Relaxed structures: La4InGa3

Films of La4InGa3 with (11-20) faces were cut to different thicknesses. Each has the bulk's composition, and bare surfaces. Indices refer to the conventional cell of the ordered crystal (R-3m). On the cubic axes of the simpler crystal in which Ga and In aren't told apart, (11-20) is of the type {110}. The in-plane lattice was held at the bulk's, and all atoms relaxed.

La4InGa3 (R-3m), relaxed in PBEsol:
{"group": "R-3m", "cell": {"a": 5.317, "c": 26.032}, "sites": [["Ga", "3b", 0, 0, 0.5], ["Ga", "6c", 0, 0, 0.2537], ["In", "3a", 0, 0, 0], ["La", "6c", 0, 0, 0.13], ["La", "6c", 0, 0, 0.3799]]}

The (11-20) surface of La4InGa3 (R-3m), 5.3 Å film, relaxed in r2SCAN (doubtful: the cells may differ in a second way, such as a distortion that only some of them made, so their differences needn't come from the stated change):
16
Lattice="9.3551 0.0028 0 -3.1186 8.8161 0 0 0 15.6586" pbc="T T F"
La 7.699 0.948 6.206
La -1.462 7.871 6.206
La 4.551 3.212 6.347
La 1.685 5.607 6.347
In -1.559 4.408 6.634
Ga 4.678 0.001 6.689
Ga 1.329 2.228 6.792
Ga 4.908 6.591 6.792
Ga 6.467 2.183 8.867
Ga -0.23 6.636 8.867
In 0 0 9.025
Ga 3.118 4.409 8.97
La 3.244 1.199 9.312
La 2.992 7.62 9.312
La 0.097 3.463 9.452
La 6.139 5.356 9.452

The (11-20) surface of La4InGa3 (R-3m), 5.3 Å film, relaxed in PBEsol (doubtful: the cells may differ in a second way, such as a distortion that only some of them made, so their differences needn't come from the stated change):
16
Lattice="9.2043 -0.0004 0 -3.0713 8.6824 0 0 0 15.6586" pbc="T T F"
La 7.597 0.947 6.225
La -1.464 7.736 6.225
La 4.489 3.17 6.331
La 1.644 5.512 6.331
In -1.536 4.341 6.666
Ga 4.602 0 6.767
Ga 1.358 2.21 6.837
Ga 4.775 6.472 6.837
Ga 6.31 2.131 8.822
Ga -0.177 6.551 8.822
Ga 3.066 4.341 8.891
In 0 0 8.992
La 3.18 1.171 9.328
La 2.953 7.511 9.328
La 0.072 3.394 9.434
La 6.061 5.288 9.434

The (11-20) surface of La4InGa3 (R-3m), 8.0 Å film, relaxed in r2SCAN (doubtful: the cell's symmetry or starting geometry may have kept it from a lower structure):
24
Lattice="9.3551 0.0028 0 -3.1186 8.8161 0 0 0 18.3173" pbc="T T F"
In -1.559 4.408 6.148
La 7.679 1.014 6.286
La -1.442 7.805 6.286
Ga 4.678 0.001 6.485
Ga 1.359 2.133 6.616
Ga 4.878 6.685 6.616
La 4.679 3.175 6.677
La 1.557 5.644 6.677
In 0 0 9.159
La 3.234 1.213 9.159
Ga 6.448 2.049 9.159
La -0.012 3.459 9.159
Ga 3.118 4.409 9.159
La 6.249 5.36 9.159
Ga -0.212 6.77 9.159
La 3.003 7.606 9.159
La 4.679 3.175 11.641
La 1.557 5.644 11.641
Ga 1.359 2.133 11.701
Ga 4.878 6.685 11.701
Ga 4.678 0.001 11.832
La 7.679 1.014 12.032
La -1.442 7.805 12.032
In -1.559 4.408 12.169

The (11-20) surface of La4InGa3 (R-3m), 8.0 Å film, relaxed in PBEsol (doubtful: the cell's symmetry or starting geometry may have kept it from a lower structure):
24
Lattice="9.2043 -0.0004 0 -3.0713 8.6824 0 0 0 18.3173" pbc="T T F"
In -1.536 4.341 6.222
La 7.558 1 6.37
La -1.426 7.682 6.37
Ga 4.602 0 6.525
Ga 1.361 2.121 6.674
La 4.588 3.129 6.709
La 1.545 5.553 6.709
Ga 4.772 6.561 6.674
In 0 0 9.159
La 3.207 1.212 9.159
Ga 6.336 2.01 9.159
La -0.01 3.431 9.159
Ga 3.066 4.341 9.159
La 6.143 5.251 9.159
Ga -0.203 6.672 9.159
La 2.926 7.47 9.159
Ga 1.361 2.121 11.643
La 4.588 3.129 11.608
La 1.545 5.553 11.608
Ga 4.772 6.561 11.643
Ga 4.602 0 11.792
La 7.558 1 11.947
La -1.426 7.682 11.947
In -1.536 4.341 12.096

The (11-20) surface of La4InGa3 (R-3m), 10.6 Å film, relaxed in r2SCAN (doubtful: the cells may differ in a second way, such as a distortion that only some of them made, so their differences needn't come from the stated change):
32
Lattice="9.3551 0.0028 0 -3.1186 8.8161 0 0 0 20.9759" pbc="T T F"
La 7.643 0.994 6.129
La -1.406 7.825 6.129
La 4.496 3.23 6.466
In -1.559 4.408 6.545
La 1.74 5.589 6.466
Ga 4.678 0.001 6.728
Ga 1.302 2.11 6.675
Ga 4.934 6.709 6.675
In 0 0 8.747
Ga 6.339 2.168 8.844
Ga -0.103 6.651 8.844
Ga 3.118 4.409 8.997
La 3.156 1.157 9.383
La 0.052 3.357 9.375
La 6.184 5.462 9.375
La 3.08 7.662 9.383
La 7.744 1.053 11.601
La 4.639 3.254 11.593
La 1.597 5.565 11.593
La -1.507 7.765 11.601
Ga 4.678 0.001 11.979
Ga 1.457 2.243 12.132
Ga 4.78 6.576 12.132
In -1.559 4.408 12.229
Ga 3.118 4.409 14.248
Ga 6.494 2.301 14.301
Ga -0.257 6.518 14.301
In 0 0 14.431
La 3.299 1.181 14.51
La 2.937 7.638 14.51
La 0.153 3.417 14.847
La 6.083 5.402 14.847

The (11-20) surface of La4InGa3 (R-3m), 10.6 Å film, relaxed in PBEsol (doubtful: the cells may differ in a second way, such as a distortion that only some of them made, so their differences needn't come from the stated change):
32
Lattice="9.2043 -0.0004 0 -3.0713 8.6824 0 0 0 20.9759" pbc="T T F"
La 7.529 0.977 6.213
La -1.396 7.705 6.213
La 4.443 3.171 6.46
La 1.69 5.511 6.46
In -1.536 4.341 6.633
Ga 4.602 0 6.825
Ga 1.334 2.131 6.758
Ga 4.799 6.551 6.758
In 0 0 8.783
Ga 6.225 2.122 8.845
Ga -0.092 6.56 8.845
Ga 3.066 4.341 8.954
La 3.117 1.144 9.429
La 0.057 3.316 9.414
La 6.076 5.366 9.414
La 3.016 7.538 9.429
La 4.552 3.196 11.547
La 1.581 5.486 11.547
La 7.612 1.025 11.562
La -1.479 7.657 11.562
Ga 4.602 0 12.022
Ga 1.444 2.218 12.131
Ga 4.689 6.464 12.131
In -1.536 4.341 12.193
Ga 6.335 2.209 14.218
Ga 3.066 4.341 14.151
Ga -0.202 6.473 14.218
In 0 0 14.342
La 3.226 1.17 14.516
La 2.907 7.512 14.516
La 0.14 3.364 14.763
La 5.993 5.318 14.763

The (11-20) surface of La4InGa3 (R-3m), 13.3 Å film, relaxed in r2SCAN (doubtful: the cell's symmetry or starting geometry may have kept it from a lower structure):
40
Lattice="9.3551 0.0028 0 -3.1186 8.8161 0 0 0 23.6346" pbc="T T F"
La 7.673 0.998 6.253
La -1.436 7.821 6.253
La 4.519 3.22 6.394
In -1.559 4.408 6.381
La 1.717 5.599 6.394
Ga 4.678 0.001 6.549
Ga 1.407 2.155 6.537
Ga 4.83 6.663 6.537
In 0 0 8.985
Ga 6.353 2.183 9.004
Ga -0.117 6.636 9.004
Ga 3.118 4.409 9.078
La 3.235 1.181 9.227
La 0.108 3.384 9.179
La 6.128 5.435 9.179
La 3.002 7.638 9.227
Ga 4.678 0.001 11.817
La 7.684 1.051 11.817
Ga 1.441 2.194 11.817
La 4.552 3.265 11.817
In -1.559 4.408 11.817
La 1.685 5.554 11.817
Ga 4.795 6.624 11.817
La -1.448 7.768 11.817
La 3.235 1.181 14.408
La 3.002 7.638 14.408
La 0.108 3.384 14.455
La 6.128 5.435 14.455
In 0 0 14.649
Ga 6.353 2.183 14.63
Ga 3.118 4.409 14.556
Ga -0.117 6.636 14.63
Ga 4.678 0.001 17.086
Ga 1.407 2.155 17.097
Ga 4.83 6.663 17.097
La 4.519 3.22 17.241
La 1.717 5.599 17.241
In -1.559 4.408 17.253
La 7.673 0.998 17.382
La -1.436 7.821 17.382

The (11-20) surface of La4InGa3 (R-3m), 13.3 Å film, relaxed in PBEsol (doubtful: the cell's symmetry or starting geometry may have kept it from a lower structure):
40
Lattice="9.2043 -0.0004 0 -3.0713 8.6824 0 0 0 23.6346" pbc="T T F"
La 7.55 0.991 6.345
La -1.417 7.691 6.345
La 4.447 3.185 6.461
In -1.536 4.341 6.47
La 1.686 5.497 6.461
Ga 4.602 0 6.647
Ga 1.397 2.129 6.636
Ga 4.736 6.553 6.636
In 0 0 9.034
Ga 6.246 2.137 9.038
Ga -0.113 6.545 9.038
Ga 3.066 4.341 9.105
La 0.103 3.344 9.222
La 6.03 5.338 9.222
La 3.183 1.173 9.271
La 2.95 7.509 9.271
Ga 4.602 0 11.817
La 7.559 1.035 11.817
Ga 1.415 2.163 11.817
La 4.479 3.216 11.817
In -1.536 4.341 11.817
La 1.654 5.466 11.817
Ga 4.718 6.519 11.817
La -1.426 7.647 11.817
La 3.183 1.173 14.363
La 0.103 3.344 14.413
La 6.03 5.338 14.413
La 2.95 7.509 14.363
Ga 3.066 4.341 14.53
In 0 0 14.601
Ga 6.246 2.137 14.596
Ga -0.113 6.545 14.596
Ga 4.602 0 16.988
Ga 1.397 2.129 16.998
Ga 4.736 6.553 16.998
La 4.447 3.185 17.173
In -1.536 4.341 17.164
La 1.686 5.497 17.173
La 7.55 0.991 17.289
La -1.417 7.691 17.289
